Relaxed structures: HfSi

One point defect at a time was put into HfSi: Si vacancy; Hf vacancy; Si interstitial. The perfect cell has 32 atoms. Its lattice was held, and the atoms relaxed.

HfSi (Pnma), relaxed in r2SCAN+D3(BJ)-ATM:
{"group": "Pnma", "cell": {"a": 6.843, "b": 3.762, "c": 5.21}, "sites": [["Hf", "4c", 0.1754, 0.75, 0.1259], ["Si", "4c", 0.0429, 0.75, 0.639]]}

A neutral Si vacancy in HfSi (Pnma), 32-atom cell, relaxed in r2SCAN:
31
Lattice="-6.8664 0 -5.2252 6.8664 0 -5.2252 0 -7.5462 5.2252" pbc="T T T"
Si -0.289 -0.951 -8.552
Hf 2.231 -0.943 -7.169
Si 0.296 -2.826 -7.092
Hf -1.211 -4.719 -5.886
Si -3.155 -2.839 -5.932
Hf -1.222 -0.933 -5.881
Hf 1.187 -6.603 -4.567
Hf 1.215 -2.825 -4.551
Si 3.179 -0.882 -4.569
Si 3.135 -4.728 -4.501
Si -3.731 -0.931 -4.501
Hf -2.216 -6.603 -3.268
Si -0.289 -4.709 -3.326
Hf -2.234 -2.819 -3.261
Hf 4.632 -2.84 -3.261
Si -0.288 -0.947 -3.342
Hf -4.646 -4.714 -1.962
Hf 2.22 -0.946 -1.962
Si 0.324 -6.603 -1.866
Hf 2.231 -4.717 -1.944
Si 0.296 -2.834 -1.867
Si -3.162 -6.603 -0.734
Hf -1.222 -4.727 -0.656
Si -3.155 -2.821 -0.706
Hf -1.211 -0.94 -0.661
Hf 1.199 -6.603 0.661
Si 3.179 -4.778 0.656
Hf 1.215 -2.834 0.674
Hf -2.215 -6.603 1.94
Si -0.288 -4.713 1.883
Si 0.262 -6.603 3.333

A neutral Hf vacancy in HfSi (Pnma), 32-atom cell, relaxed in r2SCAN:
31
Lattice="-6.8664 0 -5.2252 6.8664 0 -5.2252 0 -7.5462 5.2252" pbc="T T T"
Si -0.281 -0.941 -8.567
Hf 2.212 -0.933 -7.174
Si 0.293 -2.848 -7.141
Hf -1.206 -4.708 -5.865
Si -3.158 -2.817 -5.946
Hf -1.197 -0.96 -5.894
Hf 1.202 -6.603 -4.583
Hf 1.216 -2.827 -4.589
Si 3.219 -4.77 -4.463
Si -3.647 -0.89 -4.463
Si 3.138 -0.933 -4.5
Hf -2.239 -6.603 -3.272
Si -0.281 -4.719 -3.342
Hf -2.224 -2.84 -3.27
Hf 4.642 -2.82 -3.27
Si -0.374 -0.889 -3.32
Hf -4.639 -4.739 -1.951
Hf 2.227 -0.921 -1.951
Si 0.286 -6.603 -1.89
Hf 2.212 -4.727 -1.949
Si 0.293 -2.812 -1.916
Si 3.741 -6.603 -0.762
Si -3.101 -6.603 -0.704
Hf -1.197 -4.7 -0.669
Si -3.158 -2.843 -0.721
Hf -1.206 -0.952 -0.64
Hf 1.218 -6.603 0.647
Hf 1.216 -2.833 0.637
Si 3.138 -4.727 0.726
Si -0.374 -4.771 1.905
Si 0.256 -6.603 3.342

A neutral Si interstitial in HfSi (Pnma), 32-atom cell, relaxed in r2SCAN:
33
Lattice="-6.8664 0 -5.2252 6.8664 0 -5.2252 0 -7.5462 5.2252" pbc="T T T"
Si -0.344 -0.981 -8.552
Si 0.218 -2.892 -7.091
Hf 2.174 -1.233 -7.101
Hf -1.229 -4.743 -5.896
Si -3.08 -2.773 -5.901
Hf -1.177 -0.919 -5.869
Hf 0.934 -6.603 -4.726
Hf 1.209 -2.874 -4.57
Si 3.131 -4.769 -4.479
Si 3.149 -0.963 -4.491
Si -3.736 -0.891 -4.479
Si -0.223 -0.989 -3.367
Hf -2.236 -6.603 -3.26
Si -0.344 -4.679 -3.327
Hf -2.233 -2.814 -3.252
Hf 4.633 -2.845 -3.252
Si 2.529 -6.603 -2.921
Si 0.315 -6.603 -1.917
Hf -4.622 -4.717 -1.936
Hf 2.174 -4.427 -1.876
Si 0.218 -2.768 -1.866
Hf 2.244 -0.943 -1.936
Si 3.684 -6.603 -0.754
Si -3.12 -6.603 -0.738
Si -3.08 -2.887 -0.676
Hf -1.229 -0.916 -0.671
Hf -1.177 -4.741 -0.644
Hf 1.229 -6.603 0.62
Si 3.149 -4.697 0.734
Hf 1.209 -2.786 0.655
Hf -1.945 -6.603 1.947
Si -0.223 -4.671 1.858
Si 0.34 -6.603 3.237

A neutral Si interstitial in HfSi (Pnma), 32-atom cell, relaxed in PBE:
33
Lattice="-6.8989 0 -5.2475 6.8989 0 -5.2475 0 -7.588 5.2475" pbc="T T T"
Si -0.348 -0.987 -8.594
Si 0.218 -2.911 -7.116
Hf 2.186 -1.248 -7.128
Hf -1.237 -4.772 -5.923
Si -3.089 -2.786 -5.931
Hf -1.181 -0.925 -5.897
Hf 0.936 -6.639 -4.748
Hf 1.216 -2.891 -4.589
Si 3.143 -4.795 -4.495
Si 3.163 -0.97 -4.503
Si -3.756 -0.896 -4.495
Si -0.225 -0.993 -3.39
Hf -2.245 -6.639 -3.275
Si -0.348 -4.704 -3.347
Hf 4.656 -2.864 -3.267
Hf -2.243 -2.827 -3.267
Si 2.532 -6.639 -2.921
Si 0.315 -6.639 -1.918
Hf -4.644 -4.743 -1.942
Hf 2.186 -4.443 -1.881
Si 0.218 -2.78 -1.868
Hf 2.255 -0.948 -1.942
Si 3.703 -6.639 -0.76
Si -3.131 -6.639 -0.748
Si -3.089 -2.905 -0.683
Hf -1.237 -0.919 -0.675
Hf -1.181 -4.766 -0.65
Hf 1.239 -6.639 0.623
Si 3.163 -4.721 0.744
Hf 1.216 -2.8 0.659
Si -0.225 -4.698 1.858
Hf -1.957 -6.639 1.95
Si 0.342 -6.639 3.25

A neutral Si interstitial in HfSi (Pnma), 32-atom cell, relaxed in r2SCAN+D3(BJ)-ATM:
33
Lattice="-6.8428 0 -5.2105 6.8428 0 -5.2105 0 -7.5236 5.2105" pbc="T T T"
Si -0.343 -0.977 -8.528
Si 0.216 -2.882 -7.072
Hf 2.167 -1.228 -7.08
Hf -1.224 -4.729 -5.88
Si -3.069 -2.765 -5.884
Hf -1.173 -0.916 -5.852
Hf 0.931 -6.583 -4.714
Hf 1.204 -2.866 -4.558
Si 3.12 -4.755 -4.465
Si 3.138 -0.96 -4.479
Si -3.722 -0.888 -4.465
Si -0.221 -0.986 -3.358
Hf -2.23 -6.583 -3.251
Si -0.343 -4.666 -3.317
Hf -2.226 -2.806 -3.242
Hf 4.617 -2.837 -3.242
Si 2.521 -6.583 -2.915
Si 0.313 -6.583 -1.912
Hf -4.606 -4.702 -1.93
Hf 2.167 -4.415 -1.87
Si 0.216 -2.761 -1.861
Hf 2.237 -0.941 -1.93
Si 3.672 -6.583 -0.753
Si -3.111 -6.583 -0.735
Si -3.069 -2.878 -0.673
Hf -1.224 -0.913 -0.669
Hf -1.173 -4.727 -0.642
Hf 1.224 -6.583 0.618
Si 3.138 -4.683 0.732
Hf 1.204 -2.776 0.652
Hf -1.938 -6.583 1.94
Si -0.221 -4.657 1.853
Si 0.339 -6.583 3.226
